Crystal record: Pt4CuAl10 (I4/mmm)

The starting structure is that of PtAl2 (Fm-3m), with 1/5 of the Pt replaced by Cu in one ordered arrangement.

We optimised the atoms and lattice with plane-wave PBE in VASP, keeping the symmetry. For comparison we relaxed it with the machine-learned potential SevenNet-l3i5.

Computing times, on virtual CPUs of a shared server
Method | k-points | One run
PBE (VASP) | 7×7×7 | 3.9 min on 2 CPUs
SevenNet-l3i5 | n/a | under 1 s on 1 CPU
One run is the wall time to compute the 15-atom cell from scratch, at fixed geometry with those k-points, plus any analysis of its bands, orbitals and charges, which differs between methods.

The density of states is a broadened average over interpolated bands, and can be 20% or more from the value at the Fermi level itself. The k-mesh alone can make changes of about 3% in the density of states, so its trend here is hardly resolved.

The crystal is tetragonal (I4/mmm). Its primitive cell in extended XYZ format, in Å:
15
Lattice="-2.9514 0 -2.9514 -2.9514 0 2.9514 -2.9514 14.8551 0" pbc="T T T"
Al -4.427 7.428 -1.476
Al -4.427 4.431 -1.476
Al -4.427 4.431 1.476
Al -4.427 1.435 1.476
Al -4.427 1.435 -1.476
Al -4.427 13.42 1.476
Al -4.427 13.42 -1.476
Al -4.427 10.424 -1.476
Al -4.427 10.424 1.476
Al -4.427 7.428 1.476
Cu 0 0 0
Pt -2.951 8.928 0
Pt -5.903 5.927 0
Pt -2.951 2.924 0
Pt -5.903 11.931 0

Property | Method and value
Formation energy (eV/atom) | PBE gives −0.752, SevenNet-l3i5 gives −0.777
Volume per atom (Å³) | PBE gives 17.25, SevenNet-l3i5 gives 17.26
Bulk modulus (GPa) | SevenNet-l3i5 gives 115
Density of states within 0.4 eV of E_F (states/eV per atom) | PBE gives 0.37

It has no band gap in PBE.

At 0 K, SevenNet-l3i5 finds no imaginary vibration in a supercell of 60 atoms.